Relaxed structures: Sn2HfGeSi2N8

In Sn2HfGeSi2N8, every Sn atom was replaced by Zr or Pb. Each began in the structure of Sn2HfGeSi2N8, and the atoms and the lattice relaxed within its symmetry.

Pb2HfGeSi2N8 (Cm), held on the lattice of Sn2HfGeSi2N8, relaxed in PBEsol (VASP):
{"group": "Cm", "cell": {"a": 10.305, "b": 6.069, "c": 5.998, "beta": 124.65}, "sites": [["Ge", "2a", 0.4961, 0, 0.4887], ["Hf", "2a", 0.127, 0, 0.9044], ["N", "2a", 0.3438, 0, 0.5812], ["N", "2a", 0.3718, 0, 0.1233], ["N", "2a", 0.3804, 0.5, 0.6082], ["N", "2a", 0.3965, 0.5, 0.1603], ["N", "4b", 0.114, 0.2306, 0.5999], ["N", "4b", 0.1426, 0.256, 0.1459], ["Pb", "4b", 0.3745, 0.2502, 0.8696], ["Si", "2a", 0.1168, 0, 0.3929], ["Si", "2a", 0.2553, 0.5, 0.2602]]}
